Relaxed structures: MgCd2S3

Shear strain was applied to MgCd2S3 between [010] and [001]. The strain is the decrease of the right angle between them, in hundredths of a radian. Indices refer to the conventional cell of the ordered crystal (Immm). On the cubic axes of the simpler crystal in which Mg and Cd aren't told apart, [001] is of the type <110> and [010] is of the type <100>. Only the atoms relaxed in the strained cells.

MgCd2S3 (Immm), +1.5% shear strain between [010] and [001], relaxed in r2SCAN (VASP):
{"group": "C2/m", "cell": {"a": 12.563, "b": 3.803, "c": 5.383, "beta": 114.51}, "sites": [["Cd", "4i", 0.1677, 0.5, 0.6679], ["Mg", "2a", 0, 0, 0], ["S", "2c", 0, 0, 0.5], ["S", "4i", 0.1592, 0.5, 0.159]]}

MgCd2S3 (Immm), +1.5% shear strain between [010] and [001], relaxed in PBEsol (VASP):
{"group": "C2/m", "cell": {"a": 12.456, "b": 3.777, "c": 5.339, "beta": 114.52}, "sites": [["Cd", "4i", 0.1678, 0.5, 0.6679], ["Mg", "2a", 0, 0, 0], ["S", "2c", 0, 0, 0.5], ["S", "4i", 0.1603, 0.5, 0.1602]]}

MgCd2S3 (Immm), +3% shear strain between [010] and [001], relaxed in r2SCAN (VASP):
{"group": "C2/m", "cell": {"a": 12.49, "b": 3.803, "c": 5.384, "beta": 113.8}, "sites": [["Cd", "4i", 0.1677, 0.5, 0.668], ["Mg", "2a", 0, 0, 0], ["S", "2c", 0, 0, 0.5], ["S", "4i", 0.1591, 0.5, 0.1589]]}

MgCd2S3 (Immm), +3% shear strain between [010] and [001], relaxed in PBEsol (VASP):
{"group": "C2/m", "cell": {"a": 12.384, "b": 3.777, "c": 5.34, "beta": 113.81}, "sites": [["Cd", "4i", 0.1678, 0.5, 0.6681], ["Mg", "2a", 0, 0, 0], ["S", "2c", 0, 0, 0.5], ["S", "4i", 0.1603, 0.5, 0.1601]]}

MgCd2S3 (Immm), +4.5% shear strain between [010] and [001], relaxed in r2SCAN (VASP):
{"group": "C2/m", "cell": {"a": 12.418, "b": 3.803, "c": 5.384, "beta": 113.09}, "sites": [["Cd", "4i", 0.1677, 0.5, 0.6681], ["Mg", "2a", 0, 0, 0], ["S", "2c", 0, 0, 0.5], ["S", "4i", 0.1591, 0.5, 0.1586]]}

MgCd2S3 (Immm), +4.5% shear strain between [010] and [001], relaxed in PBEsol (VASP):
{"group": "C2/m", "cell": {"a": 12.313, "b": 3.777, "c": 5.34, "beta": 113.1}, "sites": [["Cd", "4i", 0.1678, 0.5, 0.6683], ["Mg", "2a", 0, 0, 0], ["S", "2c", 0, 0, 0.5], ["S", "4i", 0.1602, 0.5, 0.16]]}
